Relaxed structures: C6H18SSi2

Hydrostatic pressure was applied to C6H18SSi2. The atoms and the lattice relaxed at each pressure.

C6H18SSi2 (C2/c), relaxed in HSE06+D3 (VASP):
{"group": "C2/c", "cell": {"a": 18.396, "b": 5.646, "c": 11.448, "beta": 114.95}, "sites": [["C", "8f", 0.0792, 0.2699, 0.1278], ["C", "8f", 0.1325, 0.2729, 0.42], ["C", "8f", 0.1819, 0.1328, 0.7948], ["H", "8f", 0.0427, 0.4239, 0.1252], ["H", "8f", 0.0485, 0.1712, 0.0383], ["H", "8f", 0.0887, 0.4101, 0.4108], ["H", "8f", 0.1357, 0.3344, 0.1298], ["H", "8f", 0.1424, 0.1656, 0.5047], ["H", "8f", 0.163, 0.2608, 0.7162], ["H", "8f", 0.1889, 0.3608, 0.4361], ["H", "8f", 0.1999, 0.2302, 0.8851], ["H", "8f", 0.2341, 0.0376, 0.7969], ["S", "4e", 0, 0.1369, 0.75], ["Si", "8f", 0.1005, 0.0841, 0.2731]]}

C6H18SSi2 (C2/c), relaxed in rVV10 (our DFT code):
{"group": "C2/c", "cell": {"a": 18.373, "b": 5.545, "c": 11.404, "beta": 115.28}, "sites": [["C", "8f", 0.0789, 0.2694, 0.1269], ["C", "8f", 0.1331, 0.2712, 0.4239], ["C", "8f", 0.1848, 0.1417, 0.7972], ["H", "8f", 0.041, 0.4249, 0.1234], ["H", "8f", 0.0489, 0.1676, 0.0361], ["H", "8f", 0.0886, 0.4116, 0.4137], ["H", "8f", 0.1357, 0.3396, 0.1295], ["H", "8f", 0.1425, 0.1606, 0.5092], ["H", "8f", 0.1664, 0.2717, 0.7171], ["H", "8f", 0.1902, 0.3619, 0.4421], ["H", "8f", 0.2031, 0.2431, 0.8882], ["H", "8f", 0.2374, 0.0419, 0.8007], ["S", "4e", 0, 0.1536, 0.75], ["Si", "8f", 0.1015, 0.0781, 0.2745]]}

C6H18SSi2 (C2/c), relaxed in r2SCAN+D3(BJ) (our DFT code):
{"group": "C2/c", "cell": {"a": 18.337, "b": 5.582, "c": 11.403, "beta": 115.05}, "sites": [["C", "8f", 0.0786, 0.2703, 0.1269], ["C", "8f", 0.1327, 0.2728, 0.4212], ["C", "8f", 0.1827, 0.1354, 0.7949], ["H", "8f", 0.0425, 0.4272, 0.1244], ["H", "8f", 0.0472, 0.1708, 0.037], ["H", "8f", 0.0888, 0.411, 0.4126], ["H", "8f", 0.1352, 0.3342, 0.1278], ["H", "8f", 0.1429, 0.1634, 0.506], ["H", "8f", 0.1635, 0.2674, 0.7172], ["H", "8f", 0.1892, 0.3623, 0.4377], ["H", "8f", 0.2019, 0.2311, 0.8865], ["H", "8f", 0.2345, 0.0389, 0.7949], ["S", "4e", 0, 0.1437, 0.75], ["Si", "8f", 0.1006, 0.0826, 0.2732]]}

C6H18SSi2 (C2/c), relaxed in r2SCAN+rVV10 (our DFT code):
{"group": "C2/c", "cell": {"a": 18.335, "b": 5.57, "c": 11.398, "beta": 114.79}, "sites": [["C", "8f", 0.0785, 0.2717, 0.1266], ["C", "8f", 0.1321, 0.2739, 0.4208], ["C", "8f", 0.1825, 0.135, 0.7944], ["H", "8f", 0.0428, 0.43, 0.1248], ["H", "8f", 0.0466, 0.1722, 0.0368], ["H", "8f", 0.0885, 0.4143, 0.4119], ["H", "8f", 0.135, 0.3343, 0.1265], ["H", "8f", 0.1412, 0.1641, 0.5053], ["H", "8f", 0.1634, 0.2678, 0.7169], ["H", "8f", 0.1891, 0.3616, 0.4383], ["H", "8f", 0.2016, 0.2306, 0.8862], ["H", "8f", 0.2343, 0.0383, 0.794], ["S", "4e", 0, 0.1441, 0.75], ["Si", "8f", 0.1004, 0.0835, 0.2729]]}

C6H18SSi2 (C2/c), at 2 GPa, relaxed in HSE06+D3 (VASP):
{"group": "C2/c", "cell": {"a": 17.821, "b": 5.309, "c": 10.946, "beta": 115.92}, "sites": [["C", "8f", 0.0786, 0.261, 0.1258], ["C", "8f", 0.1359, 0.2537, 0.434], ["C", "8f", 0.1884, 0.1626, 0.7999], ["H", "8f", 0.0425, 0.1613, 0.0311], ["H", "8f", 0.0444, 0.4299, 0.1274], ["H", "8f", 0.0881, 0.3867, 0.4287], ["H", "8f", 0.1367, 0.32, 0.1235], ["H", "8f", 0.1516, 0.1322, 0.5221], ["H", "8f", 0.1686, 0.2979, 0.7171], ["H", "8f", 0.1913, 0.3612, 0.449], ["H", "8f", 0.2092, 0.2662, 0.895], ["H", "8f", 0.241, 0.0561, 0.8011], ["S", "4e", 0, 0.1786, 0.75], ["Si", "8f", 0.103, 0.061, 0.2776]]}

C6H18SSi2 (C2/c), at 2 GPa, relaxed in rVV10 (our DFT code):
{"group": "C2/c", "cell": {"a": 17.836, "b": 5.257, "c": 10.935, "beta": 116.02}, "sites": [["C", "8f", 0.0785, 0.2599, 0.1242], ["C", "8f", 0.1361, 0.2528, 0.4368], ["C", "8f", 0.1903, 0.1692, 0.801], ["H", "8f", 0.0414, 0.1582, 0.0291], ["H", "8f", 0.0444, 0.4325, 0.1259], ["H", "8f", 0.0875, 0.3865, 0.4308], ["H", "8f", 0.1365, 0.3184, 0.1203], ["H", "8f", 0.1516, 0.1282, 0.5251], ["H", "8f", 0.17, 0.3095, 0.7187], ["H", "8f", 0.1919, 0.3639, 0.4536], ["H", "8f", 0.2127, 0.2716, 0.898], ["H", "8f", 0.2425, 0.0611, 0.7994], ["S", "4e", 0, 0.1903, 0.75], ["Si", "8f", 0.1038, 0.0573, 0.2784]]}

C6H18SSi2 (C2/c), at 2 GPa, relaxed in r2SCAN+D3(BJ) (our DFT code):
{"group": "C2/c", "cell": {"a": 17.734, "b": 5.255, "c": 10.873, "beta": 116.01}, "sites": [["C", "8f", 0.0782, 0.2613, 0.1246], ["C", "8f", 0.1362, 0.2502, 0.4369], ["C", "8f", 0.1891, 0.1661, 0.7987], ["H", "8f", 0.0395, 0.1627, 0.0296], ["H", "8f", 0.046, 0.4358, 0.1278], ["H", "8f", 0.0873, 0.3785, 0.434], ["H", "8f", 0.1361, 0.314, 0.1191], ["H", "8f", 0.1537, 0.1239, 0.5247], ["H", "8f", 0.1677, 0.3075, 0.7175], ["H", "8f", 0.1909, 0.365, 0.4526], ["H", "8f", 0.213, 0.2655, 0.8963], ["H", "8f", 0.2405, 0.0598, 0.7939], ["S", "4e", 0, 0.1857, 0.75], ["Si", "8f", 0.1033, 0.059, 0.278]]}

C6H18SSi2 (C2/c), at 2 GPa, relaxed in r2SCAN+rVV10 (our DFT code):
{"group": "C2/c", "cell": {"a": 17.725, "b": 5.252, "c": 10.876, "beta": 115.87}, "sites": [["C", "8f", 0.0781, 0.2616, 0.1239], ["C", "8f", 0.1359, 0.2523, 0.4362], ["C", "8f", 0.1891, 0.1655, 0.7983], ["H", "8f", 0.0393, 0.1625, 0.0292], ["H", "8f", 0.0461, 0.437, 0.127], ["H", "8f", 0.0872, 0.3823, 0.4326], ["H", "8f", 0.1361, 0.3135, 0.1177], ["H", "8f", 0.1527, 0.126, 0.5239], ["H", "8f", 0.1675, 0.3085, 0.7179], ["H", "8f", 0.1911, 0.3658, 0.4523], ["H", "8f", 0.2133, 0.2635, 0.8965], ["H", "8f", 0.2404, 0.0595, 0.7923], ["S", "4e", 0, 0.1853, 0.75], ["Si", "8f", 0.1033, 0.0602, 0.2775]]}

C6H18SSi2 (C2/c), at 4 GPa, relaxed in HSE06+D3 (VASP):
{"group": "C2/c", "cell": {"a": 17.49, "b": 5.138, "c": 10.71, "beta": 116.76}, "sites": [["C", "8f", 0.0776, 0.2589, 0.1231], ["C", "8f", 0.138, 0.2478, 0.4405], ["C", "8f", 0.1915, 0.1747, 0.7999], ["H", "8f", 0.0382, 0.1578, 0.026], ["H", "8f", 0.0444, 0.4361, 0.1263], ["H", "8f", 0.0874, 0.3747, 0.4371], ["H", "8f", 0.1363, 0.314, 0.1182], ["H", "8f", 0.1579, 0.1189, 0.5304], ["H", "8f", 0.1688, 0.3173, 0.7162], ["H", "8f", 0.1923, 0.3693, 0.4549], ["H", "8f", 0.2168, 0.2776, 0.8991], ["H", "8f", 0.243, 0.0637, 0.7948], ["S", "4e", 0, 0.1967, 0.75], ["Si", "8f", 0.1042, 0.0529, 0.279]]}

C6H18SSi2 (C2/c), at 4 GPa, relaxed in rVV10 (our DFT code):
{"group": "C2/c", "cell": {"a": 17.564, "b": 5.1, "c": 10.73, "beta": 117.04}, "sites": [["C", "8f", 0.0777, 0.2558, 0.1223], ["C", "8f", 0.1385, 0.2438, 0.4442], ["C", "8f", 0.193, 0.1829, 0.8016], ["H", "8f", 0.038, 0.1519, 0.025], ["H", "8f", 0.0443, 0.4358, 0.1245], ["H", "8f", 0.0869, 0.3677, 0.4414], ["H", "8f", 0.1364, 0.311, 0.1166], ["H", "8f", 0.1596, 0.1113, 0.5341], ["H", "8f", 0.1699, 0.328, 0.7176], ["H", "8f", 0.1922, 0.3719, 0.4598], ["H", "8f", 0.2194, 0.2869, 0.9016], ["H", "8f", 0.2443, 0.0706, 0.7955], ["S", "4e", 0, 0.2087, 0.75], ["Si", "8f", 0.1051, 0.0479, 0.2804]]}

C6H18SSi2 (C2/c), at 4 GPa, relaxed in r2SCAN+D3(BJ) (our DFT code):
{"group": "C2/c", "cell": {"a": 17.413, "b": 5.088, "c": 10.68, "beta": 117.11}, "sites": [["C", "8f", 0.0773, 0.2592, 0.1218], ["C", "8f", 0.1386, 0.2468, 0.4432], ["C", "8f", 0.1924, 0.1765, 0.7989], ["H", "8f", 0.0361, 0.1573, 0.0249], ["H", "8f", 0.0454, 0.4413, 0.1246], ["H", "8f", 0.0866, 0.3655, 0.4422], ["H", "8f", 0.1359, 0.3089, 0.1143], ["H", "8f", 0.1612, 0.1139, 0.5327], ["H", "8f", 0.1676, 0.3251, 0.7172], ["H", "8f", 0.1914, 0.3781, 0.4583], ["H", "8f", 0.2216, 0.2751, 0.9001], ["H", "8f", 0.2421, 0.0663, 0.7868], ["S", "4e", 0, 0.2016, 0.75], ["Si", "8f", 0.1048, 0.0529, 0.2796]]}

C6H18SSi2 (C2/c), at 4 GPa, relaxed in r2SCAN+rVV10 (our DFT code):
{"group": "C2/c", "cell": {"a": 17.418, "b": 5.088, "c": 10.682, "beta": 117.0}, "sites": [["C", "8f", 0.0773, 0.259, 0.1215], ["C", "8f", 0.1384, 0.2468, 0.4431], ["C", "8f", 0.1923, 0.1771, 0.7988], ["H", "8f", 0.0358, 0.1571, 0.0247], ["H", "8f", 0.0457, 0.4418, 0.1245], ["H", "8f", 0.0864, 0.3669, 0.4417], ["H", "8f", 0.1359, 0.3077, 0.1134], ["H", "8f", 0.1604, 0.1134, 0.5325], ["H", "8f", 0.1675, 0.3263, 0.7173], ["H", "8f", 0.1916, 0.3773, 0.4587], ["H", "8f", 0.2215, 0.2756, 0.9002], ["H", "8f", 0.2421, 0.0673, 0.7865], ["S", "4e", 0, 0.2021, 0.75], ["Si", "8f", 0.1048, 0.0529, 0.2795]]}

C6H18SSi2 (C2/c), at 6 GPa, relaxed in HSE06+D3 (VASP):
{"group": "C2/c", "cell": {"a": 17.219, "b": 5.021, "c": 10.533, "beta": 117.28}, "sites": [["C", "8f", 0.0769, 0.2577, 0.1203], ["C", "8f", 0.1394, 0.2462, 0.4447], ["C", "8f", 0.1936, 0.1823, 0.7997], ["H", "8f", 0.0351, 0.1552, 0.0218], ["H", "8f", 0.0446, 0.4412, 0.1242], ["H", "8f", 0.0866, 0.3671, 0.4426], ["H", "8f", 0.1361, 0.3088, 0.1129], ["H", "8f", 0.1624, 0.113, 0.5361], ["H", "8f", 0.1682, 0.3321, 0.7166], ["H", "8f", 0.1926, 0.3786, 0.4589], ["H", "8f", 0.2231, 0.2823, 0.9024], ["H", "8f", 0.2438, 0.0701, 0.7877], ["S", "4e", 0, 0.208, 0.75], ["Si", "8f", 0.1052, 0.0491, 0.2799]]}

C6H18SSi2 (C2/c), at 6 GPa, relaxed in rVV10 (our DFT code):
{"group": "C2/c", "cell": {"a": 17.345, "b": 4.983, "c": 10.619, "beta": 117.82}, "sites": [["C", "8f", 0.0773, 0.2562, 0.121], ["C", "8f", 0.1398, 0.2437, 0.4486], ["C", "8f", 0.195, 0.1883, 0.802], ["H", "8f", 0.0354, 0.1497, 0.0227], ["H", "8f", 0.0446, 0.4425, 0.1227], ["H", "8f", 0.0861, 0.3613, 0.4464], ["H", "8f", 0.1365, 0.3071, 0.1136], ["H", "8f", 0.1639, 0.1065, 0.5395], ["H", "8f", 0.1692, 0.3387, 0.7178], ["H", "8f", 0.1924, 0.3826, 0.4646], ["H", "8f", 0.2254, 0.2918, 0.9043], ["H", "8f", 0.2449, 0.0734, 0.7902], ["S", "4e", 0, 0.2176, 0.75], ["Si", "8f", 0.1061, 0.046, 0.2821]]}

C6H18SSi2 (C2/c), at 6 GPa, relaxed in r2SCAN+D3(BJ) (our DFT code):
{"group": "C2/c", "cell": {"a": 17.187, "b": 4.971, "c": 10.544, "beta": 117.79}, "sites": [["C", "8f", 0.0771, 0.2579, 0.12], ["C", "8f", 0.14, 0.2462, 0.4474], ["C", "8f", 0.1946, 0.1835, 0.7997], ["H", "8f", 0.0345, 0.1528, 0.0218], ["H", "8f", 0.045, 0.4449, 0.1218], ["H", "8f", 0.0858, 0.3582, 0.4472], ["H", "8f", 0.1362, 0.306, 0.1116], ["H", "8f", 0.1657, 0.1098, 0.5384], ["H", "8f", 0.1674, 0.3381, 0.7184], ["H", "8f", 0.1914, 0.3887, 0.4625], ["H", "8f", 0.2278, 0.2806, 0.9035], ["H", "8f", 0.2428, 0.0714, 0.7819], ["S", "4e", 0, 0.2118, 0.75], ["Si", "8f", 0.1059, 0.0496, 0.2811]]}

C6H18SSi2 (C2/c), at 6 GPa, relaxed in r2SCAN+rVV10 (our DFT code):
{"group": "C2/c", "cell": {"a": 17.192, "b": 4.973, "c": 10.553, "beta": 117.75}, "sites": [["C", "8f", 0.0771, 0.258, 0.1198], ["C", "8f", 0.1398, 0.2464, 0.4473], ["C", "8f", 0.1946, 0.1838, 0.7996], ["H", "8f", 0.034, 0.1531, 0.0217], ["H", "8f", 0.0453, 0.4459, 0.1219], ["H", "8f", 0.0856, 0.3591, 0.4467], ["H", "8f", 0.1361, 0.3048, 0.1106], ["H", "8f", 0.1652, 0.1095, 0.5383], ["H", "8f", 0.1672, 0.3392, 0.7186], ["H", "8f", 0.1916, 0.3886, 0.4629], ["H", "8f", 0.228, 0.2803, 0.9036], ["H", "8f", 0.2427, 0.0722, 0.781], ["S", "4e", 0, 0.2119, 0.75], ["Si", "8f", 0.106, 0.0499, 0.2811]]}

C6H18SSi2 (C2/c), at 8 GPa, relaxed in HSE06+D3 (VASP):
{"group": "C2/c", "cell": {"a": 17.006, "b": 4.923, "c": 10.433, "beta": 117.91}, "sites": [["C", "8f", 0.0766, 0.2581, 0.1187], ["C", "8f", 0.1404, 0.2478, 0.4479], ["C", "8f", 0.1955, 0.1866, 0.8], ["H", "8f", 0.0329, 0.1533, 0.0193], ["H", "8f", 0.0445, 0.4466, 0.1222], ["H", "8f", 0.0856, 0.3638, 0.4456], ["H", "8f", 0.1361, 0.3064, 0.1098], ["H", "8f", 0.1657, 0.1118, 0.5405], ["H", "8f", 0.1674, 0.3436, 0.7184], ["H", "8f", 0.1928, 0.3891, 0.4626], ["H", "8f", 0.2296, 0.2828, 0.9053], ["H", "8f", 0.2437, 0.0739, 0.7805], ["S", "4e", 0, 0.2149, 0.75], ["Si", "8f", 0.1062, 0.0481, 0.2811]]}

C6H18SSi2 (C2/c), at 8 GPa, relaxed in rVV10 (our DFT code):
{"group": "C2/c", "cell": {"a": 17.159, "b": 4.899, "c": 10.501, "beta": 118.17}, "sites": [["C", "8f", 0.0773, 0.2548, 0.1192], ["C", "8f", 0.1408, 0.2444, 0.4514], ["C", "8f", 0.1965, 0.1925, 0.8022], ["H", "8f", 0.0352, 0.1446, 0.0202], ["H", "8f", 0.0437, 0.444, 0.1192], ["H", "8f", 0.0854, 0.354, 0.451], ["H", "8f", 0.137, 0.306, 0.1117], ["H", "8f", 0.1684, 0.1056, 0.5437], ["H", "8f", 0.1686, 0.3494, 0.7194], ["H", "8f", 0.1915, 0.3939, 0.4659], ["H", "8f", 0.2305, 0.2924, 0.9071], ["H", "8f", 0.2447, 0.0771, 0.7842], ["S", "4e", 0, 0.2245, 0.75], ["Si", "8f", 0.1068, 0.0443, 0.283]]}

C6H18SSi2 (C2/c), at 8 GPa, relaxed in r2SCAN+D3(BJ) (our DFT code):
{"group": "C2/c", "cell": {"a": 16.976, "b": 4.884, "c": 10.42, "beta": 118.05}, "sites": [["C", "8f", 0.0771, 0.2569, 0.118], ["C", "8f", 0.1407, 0.2474, 0.45], ["C", "8f", 0.1963, 0.1888, 0.8004], ["H", "8f", 0.0332, 0.1495, 0.0192], ["H", "8f", 0.045, 0.448, 0.1194], ["H", "8f", 0.0849, 0.3541, 0.4502], ["H", "8f", 0.1365, 0.3032, 0.1081], ["H", "8f", 0.1673, 0.3506, 0.721], ["H", "8f", 0.1688, 0.1095, 0.5424], ["H", "8f", 0.191, 0.3982, 0.4644], ["H", "8f", 0.233, 0.2813, 0.9067], ["H", "8f", 0.2429, 0.0775, 0.7761], ["S", "4e", 0, 0.2189, 0.75], ["Si", "8f", 0.1068, 0.0478, 0.282]]}

C6H18SSi2 (C2/c), at 8 GPa, relaxed in r2SCAN+rVV10 (our DFT code):
{"group": "C2/c", "cell": {"a": 16.996, "b": 4.885, "c": 10.437, "beta": 118.09}, "sites": [["C", "8f", 0.0771, 0.257, 0.1181], ["C", "8f", 0.1406, 0.2474, 0.4501], ["C", "8f", 0.1963, 0.189, 0.8004], ["H", "8f", 0.033, 0.1495, 0.0193], ["H", "8f", 0.0452, 0.4487, 0.1195], ["H", "8f", 0.0847, 0.3547, 0.45], ["H", "8f", 0.1365, 0.3025, 0.108], ["H", "8f", 0.1671, 0.3504, 0.7208], ["H", "8f", 0.1684, 0.1087, 0.5424], ["H", "8f", 0.1912, 0.3979, 0.4652], ["H", "8f", 0.2329, 0.2824, 0.9066], ["H", "8f", 0.243, 0.0774, 0.7764], ["S", "4e", 0, 0.2193, 0.75], ["Si", "8f", 0.1068, 0.0479, 0.2821]]}
